Crystal record: Y4NS3 (Cmmm)

The starting structure is a calculated one from the Alexandria database (agm006037922).

r2SCAN: meta-GGA DFT (our DFT code), gave the structure
HSE06: hybrid DFT (our DFT code), relaxed for itself
PBEsol: plane-wave DFT (our DFT code), relaxed for itself

Computing times, on virtual CPUs of a shared AMD EPYC server
Method | k-points | One run
r2SCAN (our DFT code) | 6×6×10 | 47 s on 1 CPU
PBEsol (our DFT code) | 6×6×10 | 28 s on 1 CPU
MS-B86bl (VASP) | 6×6×10 | not given
rSCAN (VASP) | 6×6×10 | not given
HISS (our DFT code) | 5×5×8 | 42 s on 4 CPUs
HSE06 (our DFT code) | 5×5×8 | 44 s on 4 CPUs
One run is the wall time to compute the 8-atom cell from scratch, at fixed geometry with those k-points, plus any analysis of its bands, orbitals and charges, which differs between methods.

The formation energy's elemental references include the S8 molecule. The resistivity is only the part that phonons cause in a perfect, ordered crystal, by the Boltzmann equation with harmonic phonons and no thermal expansion. In tests, half of 74 compounds measured 1.1 to 2 times r2SCAN's value, or 1.2 to 2.1 times PBEsol's, in part from their defects. A quarter measured more, carbides often several times as much, and a few about a third less than was computed. The mean over directions is the inverse of the mean conductivity, and is near a polycrystal's value. HSE06 tends to make a metal's bands too wide and its moments too large, so a GGA is often nearer to measurement. The density of states is a broadened average over interpolated bands, and can be 20% or more from the value at the Fermi level itself.

The crystal is orthorhombic, Cmmm (No. 65), with a = 7.724 Å, b = 10.790 Å, c = 3.758 Å. Its sites are N 2c (0, 1/2, 1/2); S 2d (0, 0, 1/2), 4e (1/4, 1/4, 0); Y 4g (0.284, 0, 0), 4j (0, 0.2715, 1/2).

At 0 K, r2SCAN finds no imaginary vibration in a supercell of 128 atoms.

Property | r2SCAN | HSE06 | PBEsol
Formation energy (eV/atom) | −2.184 | −2.079 | −2.047
Volume per atom (Å³) | 19.57 | 19.35 | 18.89
Resistivity from phonons at 300 K (mean over directions), in μΩ cm | 39.2 | n/a | 30.3
Bulk modulus (GPa) | n/a | 107 | 111
Density of states at E_F (states/eV per atom) | 0.32 | 0.31 | 0.32
Shear modulus (GPa) | n/a | 70 | 70

It has no band gap in r2SCAN, and the states at the Fermi level are mainly Y d. It has none in HISS or HSE06 either.